Relaxed structures: CaYNi2As2

The amount of Sb in CaYNi2As2 was varied, by putting it in place of one As atom in cells of 54, 24 and 12 atoms. In each cell the atoms and the lattice relaxed.

CaYNi2As2 (P-3m1), relaxed in vdW-DF3-opt1 (Quantum ESPRESSO):
{"group": "P-3m1", "cell": {"a": 4.012, "c": 7.913}, "sites": [["As", "2d", "1/3", "2/3", 0.2545], ["Ca", "1a", 0, 0, 0], ["Ni", "2d", "1/3", "2/3", 0.7369], ["Y", "1b", 0, 0, 0.5]]}

CaYNi2As2 (P-3m1), relaxed in AM05 (VASP):
{"group": "P-3m1", "cell": {"a": 3.991, "c": 7.955}, "sites": [["As", "2d", "1/3", "2/3", 0.2567], ["Ca", "1a", 0, 0, 0], ["Ni", "2d", "1/3", "2/3", 0.7369], ["Y", "1b", 0, 0, 0.5]]}

CaYNi2As2 (P-3m1), relaxed in HSE12s (our DFT code):
{"group": "P-3m1", "cell": {"a": 4.021, "c": 7.964}, "sites": [["As", "2d", "1/3", "2/3", 0.2583], ["Ca", "1a", 0, 0, 0], ["Ni", "2d", "1/3", "2/3", 0.7384], ["Y", "1b", 0, 0, 0.5]]}

CaYNi2As2 (P-3m1), relaxed in LDA (SIESTA):
{"group": "P-3m1", "cell": {"a": 3.966, "c": 7.771}, "sites": [["As", "2d", "1/3", "2/3", 0.254], ["Ca", "1a", 0, 0, 0], ["Ni", "2d", "1/3", "2/3", 0.7364], ["Y", "1b", 0, 0, 0.5]]}

Sb substituting for As in CaYNi2As2 (P-3m1), 5.56% Sb, relaxed in r2SCAN (our DFT code):
{"group": "R3m", "cell": {"a": 12.072, "c": 24.24}, "sites": [["As", "3a", 0, 0, 0.3075], ["As", "3a", 0, 0, 0.6404], ["As", "9b", 0.2216, 0.1108, 0.4712], ["As", "9b", 0.2216, 0.1108, 0.1364], ["As", "9b", 0.222, 0.4439, 0.4704], ["As", "18c", 0.0014, 0.3362, 0.974], ["Ca", "9b", 0.1041, 0.5521, 0.5537], ["Ca", "9b", 0.1106, 0.2213, 0.2218], ["Ca", "9b", 0.1109, 0.2218, 0.5557], ["Ni", "3a", 0, 0, 0.1327], ["Ni", "3a", 0, 0, 0.4682], ["Ni", "3a", 0, 0, 0.8016], ["Ni", "9b", 0.2163, 0.4326, 0.6441], ["Ni", "9b", 0.2213, 0.1107, 0.3104], ["Ni", "9b", 0.2216, 0.1108, 0.6439], ["Ni", "18c", 0.0003, 0.3334, 0.1343], ["Sb", "3a", 0, 0, 0.9712], ["Y", "9b", 0.1058, 0.5529, 0.7234], ["Y", "9b", 0.1103, 0.2205, 0.7226], ["Y", "9b", 0.1109, 0.2218, 0.3895]]}

Sb substituting for As in CaYNi2As2 (P-3m1), 5.56% Sb, relaxed in PBEsol (our DFT code):
{"group": "R3m", "cell": {"a": 12.006, "c": 23.896}, "sites": [["As", "3a", 0, 0, 0.3078], ["As", "3a", 0, 0, 0.6406], ["As", "9b", 0.2216, 0.1108, 0.1358], ["As", "9b", 0.2216, 0.1108, 0.4709], ["As", "9b", 0.222, 0.4439, 0.4702], ["As", "18c", 0.0015, 0.3363, 0.9742], ["Ca", "9b", 0.1037, 0.5518, 0.5537], ["Ca", "9b", 0.1106, 0.2212, 0.2217], ["Ca", "9b", 0.1109, 0.2218, 0.5558], ["Ni", "3a", 0, 0, 0.1325], ["Ni", "3a", 0, 0, 0.4686], ["Ni", "3a", 0, 0, 0.8024], ["Ni", "9b", 0.2163, 0.4327, 0.6441], ["Ni", "9b", 0.2213, 0.1106, 0.3102], ["Ni", "9b", 0.2216, 0.1108, 0.6439], ["Ni", "18c", 0.0003, 0.3334, 0.1346], ["Sb", "3a", 0, 0, 0.9709], ["Y", "9b", 0.1057, 0.5529, 0.7232], ["Y", "9b", 0.1102, 0.2203, 0.7226], ["Y", "9b", 0.1108, 0.2217, 0.3896]]}

Sb substituting for As in CaYNi2As2 (P-3m1), 5.56% Sb, relaxed in HSE06 (our DFT code):
{"group": "R3m", "cell": {"a": 12.113, "c": 24.016}, "sites": [["As", "3a", 0, 0, 0.3081], ["As", "3a", 0, 0, 0.9752], ["As", "9b", 0.2214, 0.1107, 0.137], ["As", "9b", 0.2217, 0.1108, 0.8021], ["As", "9b", 0.222, 0.4439, 0.1362], ["As", "18c", 0.0012, 0.3317, 0.9749], ["Ca", "9b", 0.1042, 0.5521, 0.2202], ["Ca", "9b", 0.1106, 0.2213, 0.8884], ["Ca", "9b", 0.1109, 0.2218, 0.2223], ["Ni", "3a", 0, 0, 0.1352], ["Ni", "3a", 0, 0, 0.4688], ["Ni", "3a", 0, 0, 0.7996], ["Ni", "9b", 0.2164, 0.4328, 0.3102], ["Ni", "9b", 0.2212, 0.1106, 0.9766], ["Ni", "9b", 0.2216, 0.1108, 0.3101], ["Ni", "18c", 0.0003, 0.3334, 0.8013], ["Sb", "3a", 0, 0, 0.6386], ["Y", "9b", 0.1054, 0.5527, 0.3903], ["Y", "9b", 0.1101, 0.2203, 0.3894], ["Y", "9b", 0.1109, 0.2217, 0.0563]]}

Sb substituting for As in CaYNi2As2 (P-3m1), 12.5% Sb, relaxed in r2SCAN (our DFT code):
{"group": "P3m1", "cell": {"a": 8.086, "c": 8.099}, "sites": [["As", "1a", 0, 0, 0.2561], ["As", "3d", 0.3291, 0.1645, 0.7435], ["As", "3d", 0.5, 0, 0.2562], ["Ca", "1c", "2/3", "1/3", 0.0018], ["Ca", "3d", 0.1627, 0.3254, 0.0067], ["Ni", "1a", 0, 0, 0.7338], ["Ni", "1b", "1/3", "2/3", 0.2649], ["Ni", "3d", 0.334, 0.167, 0.2637], ["Ni", "3d", 0.508, 0.0161, 0.7347], ["Sb", "1b", "1/3", "2/3", 0.7518], ["Y", "1c", "2/3", "1/3", 0.4962], ["Y", "3d", 0.1642, 0.3285, 0.4937]]}

Sb substituting for As in CaYNi2As2 (P-3m1), 12.5% Sb, relaxed in PBEsol (our DFT code):
{"group": "P3m1", "cell": {"a": 8.045, "c": 7.974}, "sites": [["As", "1c", "2/3", "1/3", 0.258], ["As", "3d", 0.1666, 0.3332, 0.2573], ["As", "3d", 0.5021, 0.0042, 0.7425], ["Ca", "1b", "1/3", "2/3", 0.0013], ["Ca", "3d", 0.342, 0.171, 0.0067], ["Ni", "1a", 0, 0, 0.2633], ["Ni", "1c", "2/3", "1/3", 0.7338], ["Ni", "3d", 0.0007, 0.5004, 0.2628], ["Ni", "3d", 0.1746, 0.3492, 0.7345], ["Sb", "1a", 0, 0, 0.7529], ["Y", "1b", "1/3", "2/3", 0.4965], ["Y", "3d", 0.3378, 0.1689, 0.4943]]}

Sb substituting for As in CaYNi2As2 (P-3m1), 12.5% Sb, relaxed in HSE06 (our DFT code):
{"group": "P3m1", "cell": {"a": 8.112, "c": 8.031}, "sites": [["As", "1c", "2/3", "1/3", 0.2578], ["As", "3d", 0.1666, 0.3332, 0.2592], ["As", "3d", 0.5027, 0.0053, 0.74], ["Ca", "1b", "1/3", "2/3", 0.0035], ["Ca", "3d", 0.3414, 0.1707, 0.0076], ["Ni", "1a", 0, 0, 0.2641], ["Ni", "1c", "2/3", "1/3", 0.7346], ["Ni", "3d", 0.0006, 0.5003, 0.2627], ["Ni", "3d", 0.1749, 0.3498, 0.7372], ["Sb", "1a", 0, 0, 0.7493], ["Y", "1b", "1/3", "2/3", 0.4941], ["Y", "3d", 0.339, 0.1695, 0.492]]}

Sb substituting for As in CaYNi2As2 (P-3m1), 25% Sb, relaxed in r2SCAN (our DFT code):
12
Lattice="2.0376 -3.5292 0 2.0376 3.5292 0 0 0 16.2934" pbc="T T T"
Ni 2.038 -1.176 2.039
As 2.038 1.176 2
Y 0 0 3.913
Ni 2.038 1.176 5.789
Sb 2.038 -1.176 6.156
Ca 0 0 8.359
Ni 2.038 -1.176 10.383
As 2.038 1.176 10.355
Y 0 0 12.288
Ni 2.038 1.176 14.15
As 2.038 -1.176 14.228
Ca 0 0 16.248

Sb substituting for As in CaYNi2As2 (P-3m1), 25% Sb, relaxed in PBEsol (our DFT code):
12
Lattice="2.0261 -3.5094 0 2.0261 3.5094 0 0 0 16.0387" pbc="T T T"
Ni 2.026 -1.17 1.988
As 2.026 1.17 1.993
Y 0 0 3.86
Ni 2.026 1.17 5.652
Sb 2.026 -1.17 6.079
Ca 0 0 8.231
Ni 2.026 -1.17 10.204
As 2.026 1.17 10.21
Y 0 0 12.098
Ni 2.026 1.17 13.925
As 2.026 -1.17 14.011
Ca 0 0 16

Sb substituting for As in CaYNi2As2 (P-3m1), 25% Sb, relaxed in vdW-DF3-opt1 (Quantum ESPRESSO):
12
Lattice="2.0363 -3.5271 0 2.0363 3.5271 0 0 0 15.9681" pbc="T T T"
Ni 2.036 -1.176 1.978
As 2.036 1.176 1.978
Y 0 0 3.847
Ni 2.036 1.176 5.611
Sb 2.036 -1.176 6.065
Ca 0 0 8.193
Ni 2.036 -1.176 10.161
As 2.036 1.176 10.153
Y 0 0 12.046
Ni 2.036 1.176 13.865
As 2.036 -1.176 13.963
Ca 0 0 15.933

Sb substituting for As in CaYNi2As2 (P-3m1), 25% Sb, relaxed in AM05 (VASP):
12
Lattice="2.0283 -3.5132 0 2.0283 3.5132 0 0 0 16.0392" pbc="T T T"
Ni 2.028 -1.171 1.994
As 2.028 1.171 1.997
Y 0 0 3.856
Ni 2.028 1.171 5.659
Sb 2.028 -1.171 6.067
Ca 0 0 8.23
Ni 2.028 -1.171 10.212
As 2.028 1.171 10.215
Y 0 0 12.098
Ni 2.028 1.171 13.924
As 2.028 -1.171 14.002
Ca 0 0 15.999

Sb substituting for As in CaYNi2As2 (P-3m1), 25% Sb, relaxed in HSE06 (our DFT code):
12
Lattice="2.0449 -3.5419 0 2.0449 3.5419 0 0 0 16.1482" pbc="T T T"
Ni 2.045 -1.181 2.019
As 2.045 1.181 2.001
Y 0 0 3.862
Ni 2.045 1.181 5.779
Sb 2.045 -1.181 6.067
Ca 0 0 8.278
Ni 2.045 -1.181 10.294
As 2.045 1.181 10.277
Y 0 0 12.176
Ni 2.045 1.181 14.031
As 2.045 -1.181 14.08
Ca 0 0 16.099

Sb substituting for As in CaYNi2As2 (P-3m1), 25% Sb, relaxed in HSE12s (our DFT code):
12
Lattice="2.0453 -3.5426 0 2.0453 3.5426 0 0 0 16.0826" pbc="T T T"
Ni 2.045 -1.181 2.008
As 2.045 1.181 1.994
Y 0 0 3.838
Ni 2.045 1.181 5.782
Sb 2.045 -1.181 6.027
Ca 0 0 8.243
As 2.045 1.181 10.237
Ni 2.045 -1.181 10.253
Y 0 0 12.126
As 2.045 -1.181 14.017
Ni 2.045 1.181 13.979
Ca 0 0 16.034

Sb substituting for As in CaYNi2As2 (P-3m1), 25% Sb, relaxed in LDA (SIESTA):
12
Lattice="2.0121 -3.4851 0 2.0121 3.4851 0 0 0 15.6783" pbc="T T T"
Ni 2.012 -1.162 1.944
As 2.012 1.162 1.951
Y 0 0 3.78
Ni 2.012 1.162 5.478
Sb 2.012 -1.162 5.969
Ca 0 0 8.042
Ni 2.012 -1.162 9.97
As 2.012 1.162 9.97
Y 0 0 11.829
Ni 2.012 1.162 13.609
As 2.012 -1.162 13.715
Ca 0 0 15.65
